Crystal record: Bi2Sb2STe5 (C2/m)

The starting structure is that of Sb2Te3 (R-3m), with 1/2 of the Sb replaced by Bi and 1/6 of the Te replaced by S in one ordered arrangement.

We optimised the atoms and lattice with plane-wave PBE+D3(BJ) in VASP, keeping the symmetry. For comparison we relaxed it with the machine-learned potential MACE-MPA-0+D3(BJ).

Computing times, on virtual CPUs of a shared server
Method | k-points | One run
PBE+D3(BJ) (VASP) | 6×4×6 | not given
r2SCAN+D3(BJ) (GPAW) | 6×4×6 | 6.6 min on 8 CPUs
MACE-MPA-0+D3(BJ) | n/a | under 1 s on 1 CPU
One run is the wall time to compute the 10-atom cell from scratch, at fixed geometry with those k-points, plus any analysis of its bands, orbitals and charges, which differs between methods.

The formation energy's elemental references include the S8 molecule.

The crystal is monoclinic (C2/m). Its primitive cell in POSCAR format:
Bi2Sb2STe5
1.0
4.2633 0.0001 -0.0001
0.0001 7.3682 0
-2.132 -1.1624 9.9626
S Sb Te Bi
1 2 5 2
Direct
0.5 0.5 0
0.0892 0.6828 0.1782
0.9108 0.3172 0.8218
0.8139 0.5966 0.6279
0.6749 0.8794 0.3497
0 0 0
0.3251 0.1206 0.6503
0.1861 0.4034 0.3721
0.4044 0.7875 0.8089
0.5956 0.2125 0.1911

Formation energy (eV/atom): PBE+D3(BJ) gives −0.200, MACE-MPA-0+D3(BJ) gives −0.217
Volume per atom (Å³): PBE+D3(BJ) gives 31.30, MACE-MPA-0+D3(BJ) gives 31.60
Bulk modulus (GPa): MACE-MPA-0+D3(BJ) gives 34

The hybrid HSE06@PBE in the program GPAW has no result, as it needs a gap in the underlying bands, and they have none.

At 0 K, local-orbital PBE+D3(BJ) in the program SIESTA finds no imaginary vibration at the zone centre, though MACE-MPA-0+D3(BJ) finds it unstable, with imaginary vibration in a supercell of 80 atoms (down to 26i cm⁻¹).